Computed properties of MoCrAs2P2 (Cm)

This crystal was modelled from MoCrAs4 (Cm) by replacing 50% of the As by P in an ordered pattern.

We optimised the atoms and lattice with plane-wave r2SCAN in our DFT code, keeping the symmetry. For comparison we relaxed it with the hybrid HSE06 (our DFT code), PBEsol (our DFT code) and the machine-learned potential PET-OMat-S.

Computing times, on virtual CPUs of a shared AMD EPYC server
Method | k-points | One run
r2SCAN (our DFT code) | 12×12×6 | 2.2 min on 1 CPU
r2SCAN (VASP) | 12×12×6 | not given
PBEsol (our DFT code) | 12×12×6 | 79 s on 1 CPU
rMS-RPBEl (VASP) | 12×12×6 | not given
r2SCAN+rVV10 (our DFT code) | 12×12×6 | 91 s on 1 CPU
HSE06 (our DFT code) | 10×10×5 | 74 s on 6 CPUs
HSEsol (our DFT code) | 10×10×5 | 1.7 min on 4 CPUs
PET-OMat-S | n/a | under 1 s on 1 CPU
PBEsol+DMFT (w2dynamics) | 12×12×12 | not given
One run is the wall time to compute the 6-atom cell from scratch, at fixed geometry with those k-points, plus any analysis of its bands, orbitals and charges, which differs between methods. DMFT's k-points and times are for primitive cells, which can have fewer atoms, and one run covers its bands and all the iterations of its loop.

The properties listed below are for a state with no moment on Cr. The formation energy's elemental references include orthorhombic P. HSE06 tends to make a metal's bands too wide and its moments too large, so a GGA is often nearer to measurement. The density of states is a broadened average over interpolated bands, and can be 20% or more from the value at the Fermi level itself.

The crystal is monoclinic (Cm). Its primitive cell in extended XYZ format, in Å:
6
Lattice="4.3157 -1.5936 -0.0358 4.3157 1.5936 -0.0358 -3.6319 0 6.4973" pbc="T T T"
Cr 1.185 0 2.595
P -0.012 0 4.648
P 6.082 0 0.632
As 3.655 0 1.965
As -2.299 0 4.292
Mo 4.964 0 6.389

Property | Method and value
Formation energy (eV/atom) | r2SCAN gives −0.267, HSE06 gives −0.193, PBEsol gives −0.397, PET-OMat-S gives −0.302
Volume per atom (Å³) | r2SCAN gives 14.83, HSE06 gives 14.41, PBEsol gives 14.47, PET-OMat-S gives 14.96
Bulk modulus (GPa) | PET-OMat-S gives 139
Density of states within 0.4 eV of E_F (states/eV per atom) | r2SCAN gives 0.35, HSE06 gives 0.15, PBEsol gives 0.39

It has no band gap in r2SCAN, and the states at the Fermi level are mainly Cr d and Mo d. It has none in HSE06 or HSEsol either. Dynamical mean-field theory (PBEsol+DMFT in w2dynamics; U = 4.5 eV and J = 0.7 eV on Cr d; U = 3.2 eV and J = 0.53 eV on Mo d; a static U of 2 eV on As p and 2 eV on P p) describes the paramagnet at 600 K. Such results depend on U and J, and some true Mott insulators stay metals. The paramagnet is a Fermi liquid. It has a mass enhancement of 1.2 and no large unscreened d moment.

At 0 K, PET-OMat-S finds no imaginary vibration in a supercell of 48 atoms. Its r2SCAN energy of mixing from MoCrAs4 and MoCrP4 in the Cm structure is +16 meV/atom.